Monoclinic Pt2VTeSe5 from first principles

Pt2VTeSe5 was derived from Pt2PdTe6 (P-31m) by replacing 83.3% of the Te by Se in an ordered pattern, then replacing Pd by V.

Method
PBEsol: plane-wave DFT (our DFT code), gave the structure
HSE06: hybrid DFT (VASP), at the PBEsol geometry
MACE-MPA-0: machine-learned potential, relaxed for itself

Computing times, on virtual CPUs of a shared AMD EPYC server
Method | k-points | One run
PBEsol (our DFT code) | 5×5×6 | 2.2 min on 1 CPU
HSE06 (VASP) | 6×6×6 | not given
MACE-MPA-0 | n/a | under 1 s on 1 CPU
PBEsol+DMFT (w2dynamics) | 6×6×6 | not given
One run is the wall time to compute the 9-atom cell from scratch, at fixed geometry with those k-points, plus any analysis of its bands, orbitals and charges, which differs between methods. HSE06 (VASP) takes its exact exchange from every second k-point along each axis. DMFT's k-points and times are for primitive cells, which can have fewer atoms, and one run covers its bands and all the iterations of its loop.

HSE06 tends to make a metal's bands too wide and its moments too large, so a GGA is often nearer to measurement. The density of states is a broadened average over interpolated bands, and can be 20% or more from the value at the Fermi level itself. Bulk Pt2VTeSe5 was computed with parallel spins. At its relaxed geometry under PBEsol, the lower of two antiparallel starts ends about 20 meV per magnetic atom higher, and no other order was tried.

Properties
Property | PBEsol | HSE06 | MACE-MPA-0
Formation energy (eV/atom) | −0.420 | n/a | −0.419
Spin moment per atom (μB) | 0.09 | 0.11 | n/a
Volume per atom (Å³) | 20.66 | n/a | 23.61
Bulk modulus (GPa) | 48 | n/a | 35
Density of states at E_F (states/eV per atom) | 0.33 | 0.14 | n/a

It has no band gap in PBEsol, and the states at the Fermi level are mainly Se p and V d. It has none in HSE06 either. r2SCAN in our DFT code has no result, as its relaxation didn't settle in 14 steps. The hybrid HSE06 in our DFT code has no result, as it relaxes the crystal to another structure. Dynamical mean-field theory (PBEsol+DMFT in w2dynamics; U = 4.9 eV and J = 0.64 eV on V d; a static U of 3 eV on Se p and 2 eV on Te p) describes the paramagnet at 600 K. Such results depend on U and J, and some true Mott insulators stay metals. The paramagnet is a bad metal, in which d electrons of V scatter too strongly to form quasiparticles, so it has no mass enhancement. It has unscreened d moments of up to 1.0 μB.

Stability
At 0 K, PBEsol finds no imaginary vibration at the zone centre.

Structure
data_Pt2VTeSe5
_symmetry_space_group_name_H-M 'Cm'
_symmetry_Int_Tables_number 8
_cell_length_a 6.204
_cell_length_b 11.142
_cell_length_c 5.387
_cell_angle_alpha 90
_cell_angle_beta 92.82
_cell_angle_gamma 90
loop_
_atom_site_label
_atom_site_fract_x
_atom_site_fract_y
_atom_site_fract_z
V1 0.0699 0 0.996
Se1 0.3209 0.3445 0.7666
Se2 0.1544 0.172 0.2591
Se3 0.3267 0 0.6931
Te1 0.697 0 0.2637
Pt1 0.4779 0.1617 0.9979